Computed properties of Ti2Se3Te (P-3m1)

This crystal was derived from Hf2Se3Te (P-3m1; itself made from HfSe2 by substitution) by replacing Hf by Ti.

How was it computed?
PBE+D3(BJ): plane-wave DFT (VASP), gave the structure
rSCAN: meta-GGA DFT (VASP), at the PBE+D3(BJ) geometry

Computing times, on virtual CPUs of a shared server
Method | k-points | One run
PBE+D3(BJ) (VASP) | 10×10×1 | 2.9 min on 2 CPUs
rSCAN (VASP) | 10×10×1 | 39 min on 2 CPUs
One run is the wall time to compute the 12-atom cell from scratch, at fixed geometry with those k-points, plus any analysis of its bands, orbitals and charges, which differs between methods.

The density of states is a broadened average over interpolated bands, and can be 20% or more from the value at the Fermi level itself.

What does the calculation predict?
Property | PBE+D3(BJ) | rSCAN
Formation energy (eV/atom) | −1.009 | n/a
Volume per atom (Å³) | 21.54 | n/a
Density of states within 0.4 eV of E_F (states/eV per atom) | 0.41 | 0.35

It has no band gap in PBE+D3(BJ), and the states at the Fermi level are mainly Ti d.

Where are the atoms?
Trigonal, P-3m1 (No. 164), with a = 3.528 Å, c = 23.977 Å
Se 2d (1/3, 2/3, 0.0640), 2d (2/3, 1/3, 0.1782), 2d (1/3, 2/3, 0.3063)
Te 2d (2/3, 1/3, 0.4244)
Ti 2c (0, 0, 0.2420), 1a (0, 0, 0), 1b (0, 0, 1/2)